Magnetic moments of CoBiO4 (Imma)

The starting structure is Materials Project mp-755614.

Method
VASP relaxed the atoms and the lattice in PBE+U, with PBE PAW potentials (O, Co, Bi), a 520 eV cutoff, Gaussian smearing of 0.05 eV, U = 3.32 eV on Co d and 5×5×5 k-points along the computed cell's own vectors. r2SCAN was run once at that geometry, with no U, from the same starting spins. The spins are collinear and spin–orbit coupling is left out, so no moment has an orbital part. An atom's moment is the part within a sphere round it, so the atoms' moments needn't add up to the cell's.

Computing times, on virtual CPUs of a shared server
Method | k-points | Work | Runs | Total CPU time
PBE+U (VASP) | 5×5×5 | 1 cell of 12 atoms, relaxed | 15 | 15 h
r2SCAN (VASP) | 5×5×5 | 1 cell of 12 atoms, fixed geometry | 1 | 18 min
A total includes any relaxation, mostly from another method's geometry, and further runs for band edges, spin states, other properties or references, whose cells and meshes can differ.

The PBE+U formation energy is against the pure elements, each relaxed by the same method but with no U on Co. It includes the fitted corrections of Wang et al. (2021) that the Materials Project uses: −0.687 eV for each O and −1.638 eV for each Co. In a test on known compounds, such values lay typically 0.05 eV per atom from measured enthalpies, and over 0.18 in one case of ten. It doesn't show whether the crystal is stable against other compounds.

Structure
The crystal is orthorhombic, Imma (No. 74), with a = 5.688 Å, b = 6.819 Å, c = 8.560 Å. These and the sites are of the conventional cell, and the computed one has 12 atoms.

Element | Site | Position | Spin moment in PBE+U (μB) | Spin moment in r2SCAN (μB)
O | 8i | 0.2495, 1/4, 0.0255 | 0.00 | 0.00
O | 8h | 0, 0.0620, 0.2483 | 0.00 | 0.00
Co | 4c | 1/4, 1/4, 1/4 | 0.00 | 0.00
Bi | 4a | 0, 0, 0 | 0.00 | 0.00

Results
Net spin moment of the 12-atom cell: PBE+U gives 0.00 μB, r2SCAN gives 0.00 μB
Formation energy: PBE+U gives −1.239 eV/atom
Volume: PBE+U gives 13.83 Å³ per atom

In PBE+U the state given has no atom with a moment of 0.1 μB or more, and a gap at the computed k-points. Its spins started with sizes of 0.6 μB on Co. The crystal was first relaxed from a start with parallel spins, and two other patterns of signs were then tried at that geometry. Both ended with much the same moments as the first. An order that wasn't tried may lie lower. The same was done from high starting moments on Co, which ended 100 meV per atom higher, with up to 1.9 μB on Co. The relaxation kept the symmetry of the atoms and their starting spins. Any distortions of under 0.02 Å were then averaged out.